Relaxed structures: Mg5Y

Films of Mg5Y with (10-10) faces were cut to different thicknesses. Each has the bulk's composition, and bare surfaces. Indices refer to the conventional cell of the ordered crystal (R32). On the hexagonal axes of the simpler crystal in which Mg and Y aren't told apart, (10-10) is of the type {11-20}. The in-plane lattice was held at the bulk's, and all atoms relaxed.

Mg5Y (R32), relaxed in PBEsol:
{"group": "R32", "cell": {"a": 5.564, "c": 16.424}, "sites": [["Mg", "6c", 0, 0, 0.3363], ["Mg", "9e", 0, 0.6635, 0.5], ["Y", "3a", 0, 0, 0]]}

The (10-10) surface of Mg5Y (R32), 4.8 Å film, relaxed in PBEsol:
18
Lattice="5.564 0 0 0 16.4245 0 0 0 16.2473" pbc="T T F"
Mg 2.622 1.402 5.731
Mg 5.256 13.83 6.457
Mg 5.349 0.5 6.64
Mg 2.465 12.283 6.599
Mg 2.419 9.192 6.699
Mg 5.189 7.454 6.856
Mg 4.266 3.907 6.98
Y 2.468 15.498 7.852
Mg 1.48 2.737 8.124
Y 5.22 10.95 8.124
Y 2.468 6.402 8.395
Mg 4.266 1.568 9.267
Mg 5.189 14.445 9.391
Mg 2.419 12.707 9.548
Mg 5.349 4.975 9.607
Mg 2.465 9.616 9.648
Mg 5.256 8.069 9.791
Mg 2.622 4.073 10.517

The (10-10) surface of Mg5Y (R32), 6.4 Å film, relaxed in PBEsol:
24
Lattice="5.564 0 0 0 16.4245 0 0 0 17.8535" pbc="T T F"
Mg 5.1 7.638 5.662
Mg 5.1 4.167 6.004
Mg 2.318 9.143 6.201
Y 2.318 5.906 6.486
Mg 2.319 2.499 6.967
Mg 2.318 12.028 7.424
Mg 2.318 15.303 7.409
Mg 5.1 0.407 7.706
Mg 5.101 13.543 7.725
Y 5.1 9.958 7.992
Mg 5.1 6.37 8.397
Mg 5.102 3.111 8.85
Mg 2.32 7.838 9.003
Mg 2.318 4.58 9.457
Y 2.318 0.992 9.862
Mg 2.318 10.543 10.148
Mg 2.319 13.831 10.128
Mg 5.1 12.071 10.445
Mg 5.1 15.346 10.429
Mg 5.101 8.45 10.886
Y 5.1 5.044 11.368
Mg 5.1 1.806 11.653
Mg 2.318 6.783 11.85
Mg 2.318 3.312 12.192

The (10-10) surface of Mg5Y (R32), 8.0 Å film, relaxed in PBEsol:
30
Lattice="5.564 0 0 0 16.4245 0 0 0 19.4597" pbc="T T F"
Y 2.549 5.561 6.307
Mg 2.72 10.878 6.479
Mg 2.889 0.156 6.594
Mg 4.625 2.914 6.554
Mg 4.71 8.153 6.573
Mg 4.746 13.797 6.638
Mg 0.078 0.133 8.001
Mg 5.408 5.477 8.025
Mg 1.916 2.857 8.077
Mg 1.879 8.285 8.061
Y 5.422 11.013 8.134
Mg 1.982 13.593 8.126
Mg 2.666 5.568 9.558
Y 2.792 0 9.73
Mg 4.769 2.636 9.696
Mg 4.642 8.212 9.73
Mg 4.769 13.789 9.764
Mg 2.666 10.857 9.902
Mg 1.982 2.832 11.333
Y 5.422 5.412 11.325
Mg 1.879 8.139 11.398
Mg 5.408 10.948 11.435
Mg 1.916 13.568 11.383
Mg 0.078 16.291 11.459
Mg 4.746 2.628 12.822
Mg 4.71 8.272 12.886
Mg 4.625 13.511 12.905
Mg 2.889 16.268 12.866
Mg 2.72 5.547 12.981
Y 2.549 10.864 13.152

The (10-10) surface of Mg5Y (R32), 9.6 Å film, relaxed in PBEsol:
36
Lattice="5.564 0 0 0 16.4245 0 0 0 21.066" pbc="T T F"
Y 2.589 5.509 6.35
Mg 2.762 10.863 6.419
Mg 2.84 0.207 6.588
Mg 4.661 2.907 6.584
Mg 4.709 8.144 6.609
Mg 4.681 13.836 6.62
Mg 0.023 0.156 8.033
Mg 1.893 2.854 8.132
Mg 5.456 5.484 8.073
Mg 1.891 8.259 8.065
Y 5.458 11.029 8.051
Mg 1.934 13.626 8.057
Mg 2.743 5.527 9.612
Mg 4.719 13.773 9.739
Y 2.743 16.414 9.692
Mg 4.687 2.694 9.75
Mg 4.704 8.295 9.787
Mg 2.711 10.871 9.754
Mg 1.905 2.781 11.316
Mg 1.937 8.127 11.327
Mg 5.493 11.029 11.312
Mg 1.922 13.605 11.279
Y 5.525 5.486 11.374
Mg 5.525 16.373 11.454
Mg 4.675 2.621 12.934
Mg 2.805 5.319 13.033
Mg 4.716 8.274 13.009
Y 2.676 10.871 13.015
Mg 4.673 13.64 13.001
Mg 2.674 16.416 12.993
Mg 1.899 8.063 14.446
Mg 1.879 2.567 14.482
Mg 0.058 5.268 14.478
Mg 1.927 13.756 14.457
Mg 5.544 11.036 14.647
Y 5.371 16.391 14.716
